Relaxed structures: Ga2O3

In Ga2O3, one Ga atom in 16 was replaced by Si, Zn or Er. All runs used one cell of 40 atoms, in which the atoms and the lattice relaxed.

Si substituting for Ga in Ga2O3 (R-3c), 1 in 16, relaxed in PBEsol (VASP):
{"group": "R3", "cell": {"a": 10.017, "c": 13.478}, "sites": [["Ga", "3a", 0, 0, 0.1437], ["Ga", "3a", 0, 0, 0.3551], ["Ga", "3a", 0, 0, 0.8634], ["Ga", "9b", 0.165, 0.8309, 0.6884], ["Ga", "9b", 0.1661, 0.3377, 0.4739], ["Ga", "9b", 0.1661, 0.3354, 0.9775], ["Ga", "9b", 0.1692, 0.8307, 0.1903], ["O", "9b", 0.0022, 0.144, 0.7453], ["O", "9b", 0.0024, 0.8484, 0.2497], ["O", "9b", 0.0089, 0.848, 0.5909], ["O", "9b", 0.0146, 0.1824, 0.0819], ["O", "9b", 0.0172, 0.6808, 0.0853], ["O", "9b", 0.0192, 0.3354, 0.5802], ["O", "9b", 0.163, 0.6829, 0.5824], ["O", "9b", 0.1651, 0.4849, 0.0825], ["Si", "3a", 0, 0, 0.6531]]}

Zn substituting for Ga in Ga2O3 (R-3c), 1 in 16, spin-polarized, relaxed in PBEsol (VASP):
{"group": "R3", "cell": {"a": 10.027, "c": 13.476}, "sites": [["Ga", "3a", 0, 0, 0.1438], ["Ga", "3a", 0, 0, 0.3558], ["Ga", "3a", 0, 0, 0.8532], ["Ga", "9b", 0.0004, 0.5007, 0.6442], ["Ga", "9b", 0.0008, 0.4999, 0.3556], ["Ga", "9b", 0.0013, 0.5005, 0.8559], ["Ga", "9b", 0.0017, 0.502, 0.1443], ["O", "9b", 0.0005, 0.348, 0.2509], ["O", "9b", 0.001, 0.6519, 0.7491], ["O", "9b", 0.0151, 0.1819, 0.0835], ["O", "9b", 0.0168, 0.828, 0.5821], ["O", "9b", 0.1512, 0.1506, 0.25], ["O", "9b", 0.1543, 0.0001, 0.7525], ["O", "9b", 0.1674, 0.4849, 0.0838], ["O", "9b", 0.1674, 0.6812, 0.5833], ["Zn", "3a", 0, 0, 0.6415]]}
